Relaxed structures: SnSi2CGe2

Films of SnSi2CGe2 with (010) faces were cut to different thicknesses. Each has the bulk's composition, and bare surfaces. Indices refer to the conventional cell of the ordered crystal (Cm). The in-plane lattice was held at the bulk's, and all atoms relaxed.

SnSi2CGe2 (Cm), relaxed in PBE (GPAW):
{"group": "Cm", "cell": {"a": 12.693, "b": 3.69, "c": 5.458, "beta": 114.61}, "sites": [["C", "2a", 0.1518, 0, 0.884], ["Ge", "2a", 0.0188, 0.5, 0.2548], ["Ge", "2a", 0.3309, 0.5, 0.6304], ["Si", "2a", 0.0257, 0, 0.9869], ["Si", "2a", 0.1598, 0.5, 0.7209], ["Sn", "2a", 0.313, 0, 0.273]]}

The (010) surface of SnSi2CGe2 (Cm), 3.7 Å film, relaxed in PBE (GPAW):
12
Lattice="11.5414 0.0004 0 -0.082 5.4581 0 0 0 14.8462" pbc="T T F"
Ge 11.492 1.477 5.857
Ge 7.502 1.78 5.995
Si 9.614 2.616 6.973
C 4.006 1.539 7.183
Sn 2.036 2.419 7.322
Si 5.561 2.451 7.385
Sn 7.765 5.149 7.525
Si 11.291 5.181 7.461
C 9.735 4.268 7.663
Si 3.802 5.345 7.873
Ge 1.69 4.509 8.851
Ge 5.68 4.205 8.989

The (010) surface of SnSi2CGe2 (Cm), 5.5 Å film, relaxed in PBE (GPAW):
18
Lattice="11.5414 0.0004 0 -0.082 5.4581 0 0 0 16.6925" pbc="T T F"
Ge 11.337 1.08 5.966
Sn 2.001 2.532 6.518
C 3.876 1.484 6.693
Ge 7.696 1.637 6.924
Si 5.388 2.415 6.918
Si 9.889 2.685 7.101
Si 11.332 0.194 8.346
Si 3.748 0.643 8.346
C 10.027 4.147 8.346
Ge 5.296 4.33 8.346
Ge 1.856 4.48 8.346
Sn 7.915 4.846 8.346
Si 9.889 2.685 9.592
Ge 7.696 1.637 9.768
Si 5.388 2.415 9.774
C 3.876 1.484 9.999
Sn 2.001 2.532 10.174
Ge 11.337 1.08 10.727

The (010) surface of SnSi2CGe2 (Cm), 7.4 Å film, relaxed in PBE (GPAW):
24
Lattice="11.5414 0.0004 0 -0.082 5.4581 0 0 0 18.5387" pbc="T T F"
Ge 7.72 1.517 6.008
Ge 11.214 1.117 6.151
Sn 2.045 2.341 6.763
C 4.01 1.506 6.897
Si 5.577 2.379 6.895
Si 9.564 2.676 7.145
Ge 1.875 4.489 8.195
Ge 5.556 4.216 8.339
Si 11.162 5.313 8.318
Sn 7.911 5.442 8.287
Si 3.906 0.431 8.361
C 9.716 4.052 8.441
C 3.986 1.323 10.098
Ge 11.368 1.487 10.2
Si 5.432 2.584 10.221
Si 9.636 3.161 10.177
Ge 7.686 1.76 10.344
Sn 2.182 2.713 10.252
Si 3.752 5.404 11.394
C 9.739 4.235 11.641
Si 11.307 5.109 11.644
Sn 7.774 5.071 11.775
Ge 5.403 3.846 12.387
Ge 1.908 4.246 12.531
